Ba2PbF6 (Immm)

The starting structure is a calculated one from the Alexandria database (agm005764998).

We optimised the atoms and lattice with plane-wave HSE06, keeping the symmetry. We then ran r2SCAN+SOC on the result. For comparison we relaxed it with r2SCAN and the machine-learned potential PET-MAD-S 1.6.

Computing times, on virtual CPUs of a shared Intel Xeon server
Method | k-points | One run
HSE06 | 6×6×6 | 62 s on 4 CPUs
r2SCAN | 6×6×6 | 1.9 min on 1 CPU
r2SCAN+SOC | 6×6×6 | 80 s on 2 CPUs
HISS | 4×4×4 | 78 s on 2 CPUs
PET-MAD-S 1.6 | n/a | under 1 s on 1 CPU
One run is the wall time to compute the 9-atom cell from scratch, at fixed geometry with those k-points, plus any analysis of its bands, orbitals and charges, which differs between methods. Semilocal runs correct the energies, forces and stresses of HISS for a coarse k-mesh, and a single run's time leaves them out.

data_Ba2PbF6
_symmetry_space_group_name_H-M 'Immm'
_symmetry_Int_Tables_number 71
_cell_length_a 4.337
_cell_length_b 6.121
_cell_length_c 12.96
_cell_angle_alpha 90
_cell_angle_beta 90
_cell_angle_gamma 90
loop_
_atom_site_label
_atom_site_fract_x
_atom_site_fract_y
_atom_site_fract_z
F1 0.5 0.2397 0
F2 0 0.2452 0.1627
Ba1 0 0 0.3347
Pb1 0 0 0

Ba has 8 F at 2.67 to 2.69 Å; Pb has 8 F at 2.59 to 2.62 Å.

Property | Method and value
Band gap (eV) | HSE06 gives 6.35, r2SCAN gives 5.38, r2SCAN+SOC gives 4.93
Formation energy (eV/atom) | HSE06 gives −3.492, r2SCAN gives −3.639, PET-MAD-S 1.6 gives −3.678
Volume per atom (Å³) | HSE06 gives 19.11, r2SCAN gives 18.93, PET-MAD-S 1.6 gives 18.99
Bulk modulus (GPa) | PET-MAD-S 1.6 gives 66
Harmonic-mean electron mass (m_e) | r2SCAN gives 0.931, r2SCAN+SOC gives 1.480
Harmonic-mean hole mass (m_e) | r2SCAN gives 3.06, r2SCAN+SOC gives 3.15
Shear modulus (GPa) | PET-MAD-S 1.6 gives 26

In HSE06 the gap is indirect.

At 0 K, PBEsol in a DFT program finds no imaginary vibration at the zone centre.